Computed properties of Ga6In2As7Sb (Cm)

Ga6In2As7Sb was modelled from Ga6Al2As7Sb (Cm; itself made from GaAs by substitution) by replacing Al by In.

Method
The geometry is from HSE06 (VASP, 450 eV cutoff) under symmetry constraints. Values from r2SCAN (VASP) follow a separate relaxation.

Computing times, on virtual CPUs of a shared Intel Xeon server
Method | k-points | One run
HSE06 (VASP) | 2×2×2 | not given
r2SCAN (VASP) | 4×4×4 | not given
TASK (GPAW) | 4×4×4 | 3.9 min on 6 CPUs
r2SCANh (VASP) | 2×2×2 | not given
G0W0@r2SCAN (VASP) | 2×2×2 | not given
evGW0@r2SCAN (VASP) | 2×2×2 | not given
One run is the wall time to compute the 16-atom cell from scratch, at fixed geometry with those k-points, plus any analysis of its bands, orbitals and charges, which differs between methods. Semilocal runs correct the energies, forces and stresses of HSE06 (VASP) for a coarse k-mesh, and a single run's time leaves them out.

Spin-orbit coupling is left out of the properties listed below, though the crystal holds Sb. The HSE06 k-mesh is coarse, which can put its gap about 0.1 eV off. A review of the runs doubts the band gap from PBEsol (GPAW), as a threshold in the analysis may have set a very small gap to zero, or decided whether a gap counts as direct.

Structure
The crystal is monoclinic (Cm). Its primitive cell in extended XYZ format, in Å:
16
Lattice="6.7741 -4.1213 -0.0063 6.7741 4.1213 -0.0063 -0.0067 0 7.1426" pbc="T T T"
In 3.468 0 2.387
In 6.833 0 4.731
Ga 6.76 -1.997 1.117
Ga 10.135 -2.064 5.959
Ga 13.431 0 4.898
Ga 6.76 1.997 1.117
Ga 10.135 2.064 5.959
Ga 10.215 0 2.333
As 4.287 2.134 1.117
As 7.651 -2.143 5.988
As 4.217 0 4.892
As 4.287 -2.134 1.117
As 7.651 2.143 5.988
As 10.924 0 4.761
As 7.686 0 2.234
Sb 0.721 0 2.438

Properties
Band gap (eV): HSE06 gives 0.76, r2SCAN gives 0.39
Formation energy (eV/atom): HSE06 gives −0.386, r2SCAN gives −0.378
Volume per atom (Å³): HSE06 gives 24.93, r2SCAN gives 24.84

In HSE06 the valence edge is mainly As p and Sb p; the conduction edge is mainly Ga s and As s. The self-consistent evGW0@r2SCAN in the program VASP gives a band gap of 0.87 eV. PBEsol in the program GPAW disagrees on the band gap, giving 0.00 eV. Local-orbital PBEsol in the program SIESTA disagrees on the band gap, giving 0.02 eV. The tight-binding model GFN1-xTB has no result, as it failed a test of convergence.

Stability
At 0 K, the machine-learned potential PET-OMAD-S finds no imaginary vibration at the zone centre.